Orthorhombic Cd2SnCuO4 from first principles

Cd2SnCuO4 was built from Cd2SnZnO4 (Pmm2; itself made from SnO by substitution) by replacing Zn by Cu.

Method
The geometry is from PBE (Quantum ESPRESSO, 60 Ry cutoff) under symmetry constraints. Values from the machine-learned potential MACE-MPA-0 follow a separate relaxation.

Computing times, on virtual CPUs of a shared server
Method | k-points | One run
PBE (Quantum ESPRESSO) | 11×5×8 | 3.8 min on 16 CPUs
MACE-MPA-0 | n/a | under 1 s on 1 CPU
One run is the wall time to compute the 8-atom cell from scratch, at fixed geometry with those k-points, plus any analysis of its bands, orbitals and charges, which differs between methods.

A machine-learned potential finds that this structure, once disturbed, distorts and gains at least 14 meV per atom. The density of states is a broadened average over interpolated bands, and can be 20% or more from the value at the Fermi level itself. The orbitals' densities at the program's own Fermi level add up to more than the PBE density of states. Two such values in three are over 10% too low, and some by half. PBE often misses the gap of magnetic compounds like this one. The spins were started parallel, and another order may lie lower.

Structure
data_Cd2SnCuO4
_symmetry_space_group_name_H-M 'Pmm2'
_symmetry_Int_Tables_number 25
_cell_length_a 3.762
_cell_length_b 7.798
_cell_length_c 4.116
_cell_angle_alpha 90
_cell_angle_beta 90
_cell_angle_gamma 90
loop_
_atom_site_label
_atom_site_fract_x
_atom_site_fract_y
_atom_site_fract_z
O1 0.5 0 0.8902
O2 0 0.2698 0.9984
O3 0.5 0.5 0.369
Cu1 0 0.5 0.185
Cd1 0.5 0.2735 0.694
Sn1 0 0 0.1712

Properties
Property | PBE | MACE-MPA-0
Formation energy (eV/atom) | −0.830 | −1.012
Spin moment per atom (μB) | 0.12 | n/a
Volume per atom (Å³) | 15.09 | 15.29
Density of states at E_F (states/eV per atom) | 0.23 | n/a

It has no band gap in PBE, and the states at the Fermi level are mainly O p and Cu d.

Stability
At 0 K, MACE-MPA-0 finds almost no stiffness against one strain.